Relaxed structures: Mg4PdZn2

The outermost plane of Mg on both faces of a (0001) film of Mg4PdZn2 was replaced by Li, Cd or In. The film has 7 atoms in its cell. They relaxed, at the in-plane lattice that an earlier step gave it.

A (0001) film of Mg4PdZn2, about 7 Å thick (on the ordered crystal's own axes), relaxed in PBEsol (our DFT code):
7
Lattice="4.52 0 0 -2.26 3.9144 0 0 0 18.4912" pbc="T T F"
Mg 0 2.61 6.553
Zn 0 0 7.458
Mg 2.26 1.305 8.295
Pd 0 2.61 9.246
Mg 0 0 10.197
Zn 2.26 1.305 11.033
Mg 0 2.61 11.938

A (0001) film of Mg4PdZn2, about 7 Å thick (on the ordered crystal's own axes), relaxed in BEEF-vdW (VASP):
7
Lattice="4.52 0 0 -2.26 3.9144 0 0 0 18.4912" pbc="T T F"
Mg 0 2.61 6.438
Zn 0 0 7.295
Mg 2.26 1.305 8.299
Pd 0 2.61 9.246
Mg 0 0 10.192
Zn 2.26 1.305 11.196
Mg 0 2.61 12.053

A (0001) film of Mg4PdZn2, about 7 Å thick (on the ordered crystal's own axes), relaxed in r2SCAN (our DFT code):
7
Lattice="4.52 0 0 -2.26 3.9144 0 0 0 18.4912" pbc="T T F"
Mg 0 2.61 6.549
Zn 0 0 7.445
Mg 2.26 1.305 8.292
Pd 0 2.61 9.246
Mg 0 0 10.199
Zn 2.26 1.305 11.047
Mg 0 2.61 11.942

A (0001) film of Mg4PdZn2, about 7 Å thick (on the ordered crystal's own axes), with Li for the outermost Mg, relaxed in PBEsol (our DFT code):
7
Lattice="4.52 0 0 -2.26 3.9144 0 0 0 18.3992" pbc="T T F"
Li 0 2.61 6.534
Zn 0 0 7.548
Mg 2.26 1.305 8.178
Pd 0 2.61 9.2
Mg 0 0 10.221
Zn 2.26 1.305 10.851
Li 0 2.61 11.865

A (0001) film of Mg4PdZn2, about 7 Å thick (on the ordered crystal's own axes), with Li for the outermost Mg, relaxed in BEEF-vdW (VASP):
7
Lattice="4.52 0 0 -2.26 3.9144 0 0 0 18.3992" pbc="T T F"
Li 0 2.61 6.437
Zn 0 0 7.263
Mg 2.26 1.305 8.237
Pd 0 2.61 9.2
Mg 0 0 10.162
Zn 2.26 1.305 11.136
Li 0 2.61 11.962

A (0001) film of Mg4PdZn2, about 7 Å thick (on the ordered crystal's own axes), with Li for the outermost Mg, relaxed in r2SCAN (our DFT code):
7
Lattice="4.52 0 0 -2.26 3.9144 0 0 0 18.3992" pbc="T T F"
Li 0 2.61 6.501
Zn 0 0 7.527
Mg 2.26 1.305 8.185
Pd 0 2.61 9.2
Mg 0 0 10.214
Zn 2.26 1.305 10.872
Li 0 2.61 11.898

A (0001) film of Mg4PdZn2, about 7 Å thick (on the ordered crystal's own axes), with Cd for the outermost Mg, relaxed in PBEsol (our DFT code):
7
Lattice="4.52 0 0 -2.26 3.9144 0 0 0 18.3992" pbc="T T F"
Cd 0 2.61 6.471
Zn 0 0 7.262
Mg 2.26 1.305 8.265
Pd 0 2.61 9.2
Mg 0 0 10.135
Zn 2.26 1.305 11.137
Cd 0 2.61 11.928

A (0001) film of Mg4PdZn2, about 7 Å thick (on the ordered crystal's own axes), with Cd for the outermost Mg, relaxed in BEEF-vdW (VASP):
7
Lattice="4.52 0 0 -2.26 3.9144 0 0 0 18.3992" pbc="T T F"
Cd 0 2.61 6.238
Zn 0 0 7.192
Mg 2.26 1.305 8.267
Pd 0 2.61 9.2
Mg 0 0 10.132
Zn 2.26 1.305 11.207
Cd 0 2.61 12.161

A (0001) film of Mg4PdZn2, about 7 Å thick (on the ordered crystal's own axes), with Cd for the outermost Mg, relaxed in r2SCAN (our DFT code):
7
Lattice="4.52 0 0 -2.26 3.9144 0 0 0 18.3992" pbc="T T F"
Cd 0 2.61 6.451
Zn 0 0 7.262
Mg 2.26 1.305 8.263
Pd 0 2.61 9.2
Mg 0 0 10.136
Zn 2.26 1.305 11.137
Cd 0 2.61 11.948

A (0001) film of Mg4PdZn2, about 7 Å thick (on the ordered crystal's own axes), with In for the outermost Mg, relaxed in PBEsol (our DFT code):
7
Lattice="4.52 0 0 -2.26 3.9144 0 0 0 18.3992" pbc="T T F"
In 0 2.61 6.374
Zn 0 0 7.244
Mg 2.26 1.305 8.288
Pd 0 2.61 9.2
Mg 0 0 10.111
Zn 2.26 1.305 11.155
In 0 2.61 12.025

A (0001) film of Mg4PdZn2, about 7 Å thick (on the ordered crystal's own axes), with In for the outermost Mg, relaxed in BEEF-vdW (VASP):
7
Lattice="4.52 0 0 -2.26 3.9144 0 0 0 18.3992" pbc="T T F"
In 0 2.61 6.035
Zn 0 0 7.258
Mg 2.26 1.305 8.256
Pd 0 2.61 9.2
Mg 0 0 10.143
Zn 2.26 1.305 11.141
In 0 2.61 12.364

A (0001) film of Mg4PdZn2, about 7 Å thick (on the ordered crystal's own axes), with In for the outermost Mg, relaxed in r2SCAN (our DFT code):
7
Lattice="4.52 0 0 -2.26 3.9144 0 0 0 18.3992" pbc="T T F"
In 0 2.61 6.355
Zn 0 0 7.229
Mg 2.26 1.305 8.289
Pd 0 2.61 9.2
Mg 0 0 10.111
Zn 2.26 1.305 11.17
In 0 2.61 12.044
